Relaxed structures: Al3As2Sb

In Al3As2Sb, every As atom was replaced by N or P. Each began in the structure of Al3As2Sb, and the atoms and the lattice relaxed within its symmetry.

Al3As2Sb (Immm), relaxed in LDA (SIESTA):
{"group": "Immm", "cell": {"a": 3.703, "b": 5.423, "c": 11.751}, "sites": [["Al", "2b", 0, 0.5, 0.5], ["Al", "4j", 0, 0.5, 0.1885], ["As", "4i", 0, 0, 0.162], ["Sb", "2c", 0, 0, 0.5]]}

Al3N2Sb (Immm), unstable to distortion according to a learned potential, relaxed in PBEsol (VASP):
{"group": "Immm", "cell": {"a": 2.879, "b": 5.851, "c": 10.226}, "sites": [["Al", "2b", 0, 0.5, 0.5], ["Al", "4j", 0, 0.5, 0.2414], ["N", "4i", 0, 0, 0.1412], ["Sb", "2c", 0, 0, 0.5]]}

Al3N2Sb (Immm), unstable to distortion according to a learned potential, relaxed in LDA (SIESTA) (doubtful: it relaxed to a cell whose proportions differ from the given one's by over 8%):
{"group": "Immm", "cell": {"a": 2.877, "b": 5.682, "c": 10.182}, "sites": [["Al", "2b", 0, 0.5, 0.5], ["Al", "4j", 0, 0.5, 0.2389], ["N", "4i", 0, 0, 0.1435], ["Sb", "2c", 0, 0, 0.5]]}

Al3P2Sb (Immm), unstable to distortion according to a learned potential, relaxed in r2SCAN (our DFT code):
{"group": "Immm", "cell": {"a": 3.583, "b": 5.34, "c": 11.634}, "sites": [["Al", "2b", 0, 0.5, 0.5], ["Al", "4j", 0, 0.5, 0.1983], ["P", "4i", 0, 0, 0.1622], ["Sb", "2c", 0, 0, 0.5]]}

Al3P2Sb (Immm), unstable to distortion according to a learned potential, relaxed in PBEsol (VASP):
{"group": "Immm", "cell": {"a": 3.556, "b": 5.308, "c": 11.634}, "sites": [["Al", "2b", 0, 0.5, 0.5], ["Al", "4j", 0, 0.5, 0.1981], ["P", "4i", 0, 0, 0.1603], ["Sb", "2c", 0, 0, 0.5]]}

Al3P2Sb (Immm), unstable to distortion according to a learned potential, relaxed in LDA (SIESTA):
{"group": "Immm", "cell": {"a": 3.56, "b": 5.297, "c": 11.543}, "sites": [["Al", "2b", 0, 0.5, 0.5], ["Al", "4j", 0, 0.5, 0.1969], ["P", "4i", 0, 0, 0.1607], ["Sb", "2c", 0, 0, 0.5]]}

Al3P2Sb (Immm), held on the lattice of Al3As2Sb, relaxed in r2SCAN (our DFT code):
{"group": "Immm", "cell": {"a": 3.72, "b": 5.453, "c": 11.819}, "sites": [["Al", "2b", 0, 0.5, 0.5], ["Al", "4j", 0, 0.5, 0.1999], ["P", "4i", 0, 0, 0.1641], ["Sb", "2c", 0, 0, 0.5]]}

Al3P2Sb (Immm), held on the lattice of Al3As2Sb, relaxed in PBEsol (VASP):
{"group": "Immm", "cell": {"a": 3.698, "b": 5.429, "c": 11.831}, "sites": [["Al", "2b", 0, 0.5, 0.5], ["Al", "4j", 0, 0.5, 0.1997], ["P", "4i", 0, 0, 0.162], ["Sb", "2c", 0, 0, 0.5]]}

Al3P2Sb (Immm), held on the lattice of Al3As2Sb, relaxed in LDA (SIESTA):
{"group": "Immm", "cell": {"a": 3.703, "b": 5.423, "c": 11.75}, "sites": [["Al", "2b", 0, 0.5, 0.5], ["Al", "4j", 0, 0.5, 0.1981], ["P", "4i", 0, 0, 0.1625], ["Sb", "2c", 0, 0, 0.5]]}
